Relaxed structures: MgSeO4

Biaxial strain was applied to MgSeO4 in the (001) plane. Positive strain is tensile. Indices refer to the conventional cell of the ordered crystal (Cmcm). The atoms and the rest of the lattice relaxed, so that the only stress is the imposed one.

MgSeO4 (Cmcm), -1.5% biaxial strain in the (001) plane, relaxed in PBE (GPAW):
{"group": "Cmcm", "cell": {"a": 5.417, "b": 8.217, "c": 6.752}, "sites": [["Mg", "4a", 0, 0, 0], ["O", "8f", 0, 0.2449, 0.0433], ["O", "8g", 0.2482, 0.0275, 0.75], ["Se", "4c", 0, 0.351, 0.25]]}

MgSeO4 (Cmcm), +1.5% biaxial strain in the (001) plane, relaxed in PBE (GPAW):
{"group": "Cmcm", "cell": {"a": 5.582, "b": 8.467, "c": 6.607}, "sites": [["Mg", "4a", 0, 0, 0], ["O", "8f", 0, 0.2403, 0.5417], ["O", "8g", 0.2455, 0.4664, 0.75], ["Se", "4c", 0, 0.3476, 0.75]]}

MgSeO4 (Cmcm), +3% biaxial strain in the (001) plane, relaxed in PBE (GPAW):
{"group": "Cmcm", "cell": {"a": 5.665, "b": 8.592, "c": 6.552}, "sites": [["Mg", "4a", 0, 0, 0], ["O", "8f", 0, 0.2381, 0.0412], ["O", "8g", 0.2424, 0.4633, 0.25], ["Se", "4c", 0, 0.3457, 0.25]]}

MgSeO4 (Cmcm), +3% biaxial strain in the (001) plane, other dimensions held, relaxed in PBE (GPAW):
{"group": "Cmcm", "cell": {"a": 5.665, "b": 8.592, "c": 6.674}, "sites": [["Mg", "4a", 0, 0, 0], ["O", "8f", 0, 0.2369, 0.0448], ["O", "8g", 0.243, 0.4616, 0.25], ["Se", "4c", 0, 0.3446, 0.25]]}
